Relaxed structures: Ba2GeBi2

In Ba2GeBi2, a fraction x of the Ge atoms was replaced by Sn. Every composition used one cell of 10 atoms with 2 of these sites, and the atoms and the lattice relaxed.

Ba2GeBi2 (C2/m), relaxed in PBEsol (Quantum ESPRESSO):
{"group": "C2/m", "cell": {"a": 12.849, "b": 4.616, "c": 13.096, "beta": 112.09}, "sites": [["Ba", "4i", 0.0803, 0, 0.4073], ["Ba", "4i", 0.1886, 0.5, 0.1508], ["Bi", "4i", 0.0638, 0, 0.906], ["Bi", "4i", 0.1681, 0.5, 0.6383], ["Ge", "4i", 0.0413, 0.5, 0.7705]]}

Ba2GeBi2 (C2/m), relaxed in GAM (VASP):
{"group": "C2/m", "cell": {"a": 13.503, "b": 4.794, "c": 13.689, "beta": 112.18}, "sites": [["Ba", "4i", 0.0795, 0, 0.4058], ["Ba", "4i", 0.1909, 0.5, 0.154], ["Bi", "4i", 0.0664, 0, 0.904], ["Bi", "4i", 0.1685, 0.5, 0.6375], ["Ge", "4i", 0.0428, 0.5, 0.7694]]}

Ba4SnGeBi4 (Cm), relaxed in PBEsol (Quantum ESPRESSO):
{"group": "Cm", "cell": {"a": 12.943, "b": 4.695, "c": 13.257, "beta": 112.83}, "sites": [["Ba", "2a", 0.0813, 0, 0.4051], ["Ba", "2a", 0.1886, 0.5, 0.1537], ["Ba", "2a", 0.3088, 0, 0.8508], ["Ba", "2a", 0.4157, 0.5, 0.5814], ["Bi", "2a", 0.0649, 0, 0.9175], ["Bi", "2a", 0.1732, 0.5, 0.6349], ["Bi", "2a", 0.3335, 0, 0.3596], ["Bi", "2a", 0.4346, 0.5, 0.0967], ["Ge", "2a", 0.4585, 0, 0.2286], ["Sn", "2a", 0.0408, 0.5, 0.7717]]}

Ba4SnGeBi4 (Cm), relaxed in GAM (VASP):
{"group": "Cm", "cell": {"a": 13.609, "b": 4.878, "c": 13.85, "beta": 112.83}, "sites": [["Ba", "2a", 0.0808, 0, 0.4033], ["Ba", "2a", 0.1922, 0.5, 0.1572], ["Ba", "2a", 0.3053, 0, 0.8468], ["Ba", "2a", 0.4154, 0.5, 0.582], ["Bi", "2a", 0.067, 0, 0.916], ["Bi", "2a", 0.173, 0.5, 0.6339], ["Bi", "2a", 0.3331, 0, 0.3602], ["Bi", "2a", 0.4337, 0.5, 0.0992], ["Ge", "2a", 0.458, 0, 0.2303], ["Sn", "2a", 0.0416, 0.5, 0.771]]}

Ba2SnBi2 (C2/m), relaxed in PBEsol (Quantum ESPRESSO):
{"group": "C2/m", "cell": {"a": 13.074, "b": 4.784, "c": 13.362, "beta": 113.62}, "sites": [["Ba", "4i", 0.0855, 0, 0.4157], ["Ba", "4i", 0.191, 0.5, 0.1517], ["Bi", "4i", 0.0667, 0, 0.9144], ["Bi", "4i", 0.1723, 0.5, 0.6368], ["Sn", "4i", 0.0419, 0.5, 0.7725]]}

Ba2SnBi2 (C2/m), relaxed in GAM (VASP):
{"group": "C2/m", "cell": {"a": 13.739, "b": 4.985, "c": 13.92, "beta": 113.59}, "sites": [["Ba", "4i", 0.0857, 0, 0.415], ["Ba", "4i", 0.1956, 0.5, 0.1573], ["Bi", "4i", 0.0681, 0, 0.9123], ["Bi", "4i", 0.1722, 0.5, 0.6355], ["Sn", "4i", 0.0426, 0.5, 0.7715]]}
